Relaxed structures: Si6CGe5

In Si6CGe5, a fraction x of the Ge atoms was replaced by Sn. Every composition used one cell of 12 atoms with 5 of these sites, and the atoms and the lattice relaxed.

Si6CGe5 (C2), relaxed in HISS+SOC:
{"group": "C2", "cell": {"a": 11.829, "b": 5.307, "c": 7.52, "beta": 108.26}, "sites": [["C", "2b", 0, 0.4192, 0.5], ["Ge", "2a", 0, 0.4182, 0], ["Ge", "4c", 0.162, 0.9156, 0.8168], ["Ge", "4c", 0.1667, 0.9172, 0.3477], ["Si", "4c", 0.0035, 0.6326, 0.2864], ["Si", "4c", 0.1438, 0.2127, 0.5683], ["Si", "4c", 0.1643, 0.1533, 0.0848]]}

Si6CSn2Ge3 (C2), relaxed in HSE06:
{"group": "C2", "cell": {"a": 12.128, "b": 5.494, "c": 7.779, "beta": 107.65}, "sites": [["C", "2b", 0, 0.4206, 0.5], ["Ge", "2a", 0, 0.4164, 0], ["Ge", "4c", 0.1663, 0.9194, 0.3553], ["Si", "4c", 0.0091, 0.6232, 0.2936], ["Si", "4c", 0.1424, 0.2282, 0.5617], ["Si", "4c", 0.157, 0.1457, 0.0929], ["Sn", "4c", 0.1626, 0.9151, 0.8141]]}

Si6CSn3Ge2 (C2), relaxed in HSE06:
{"group": "C2", "cell": {"a": 12.485, "b": 5.538, "c": 7.905, "beta": 108.96}, "sites": [["C", "2b", 0, 0.4194, 0.5], ["Ge", "4c", 0.1603, 0.9154, 0.8123], ["Si", "4c", 0.0009, 0.6289, 0.7048], ["Si", "4c", 0.1366, 0.2165, 0.5698], ["Si", "4c", 0.171, 0.1528, 0.0764], ["Sn", "2a", 0, 0.4209, 0], ["Sn", "4c", 0.167, 0.9162, 0.3465]]}

Si6CSn3Ge2 (C2), relaxed in HISS+SOC:
{"group": "C2", "cell": {"a": 12.426, "b": 5.509, "c": 7.862, "beta": 108.98}, "sites": [["C", "2b", 0, 0.4193, 0.5], ["Ge", "4c", 0.1603, 0.9155, 0.8129], ["Si", "4c", 0.001, 0.6294, 0.7055], ["Si", "4c", 0.1369, 0.2158, 0.5702], ["Si", "4c", 0.1711, 0.1533, 0.0766], ["Sn", "2a", 0, 0.4203, 0], ["Sn", "4c", 0.1671, 0.9162, 0.3463]]}

Si6CSn4Ge (P1), relaxed in HSE06:
12
Lattice="6.2816 -2.813 -0.0046 6.2797 2.8089 -0.0054 -2.5184 -0.0002 7.5934" pbc="T T T"
Sn 6.286 -0.449 0
Si 1.853 0.738 0.521
Sn 10.059 -0.487 1.39
Si 5.602 0.648 2.302
Sn 1.224 -0.469 2.661
Si 3.486 -1.526 3.329
C 5.042 -0.452 3.852
Si 6.567 -1.586 4.336
Sn 8.833 -0.463 4.941
Si 4.53 0.738 5.363
Ge -0.048 -0.474 6.114
Si 8.084 0.946 6.895

Si6CSn5 (C2), relaxed in HSE06:
{"group": "C2", "cell": {"a": 12.665, "b": 5.706, "c": 8.106, "beta": 107.98}, "sites": [["C", "2b", 0, 0.4205, 0.5], ["Si", "4c", 0.0051, 0.6193, 0.3014], ["Si", "4c", 0.1356, 0.2306, 0.5631], ["Si", "4c", 0.1644, 0.1467, 0.0838], ["Sn", "2a", 0, 0.4202, 0], ["Sn", "4c", 0.1601, 0.9147, 0.809], ["Sn", "4c", 0.1668, 0.9183, 0.3531]]}

Si6CSn5 (C2), relaxed in HISS+SOC:
{"group": "C2", "cell": {"a": 12.607, "b": 5.676, "c": 8.061, "beta": 108.02}, "sites": [["C", "2b", 0, 0.4205, 0.5], ["Si", "4c", 0.005, 0.6198, 0.3006], ["Si", "4c", 0.1358, 0.2297, 0.5634], ["Si", "4c", 0.1645, 0.1475, 0.0841], ["Sn", "2a", 0, 0.4195, 0], ["Sn", "4c", 0.16, 0.9148, 0.8097], ["Sn", "4c", 0.1668, 0.9182, 0.3528]]}
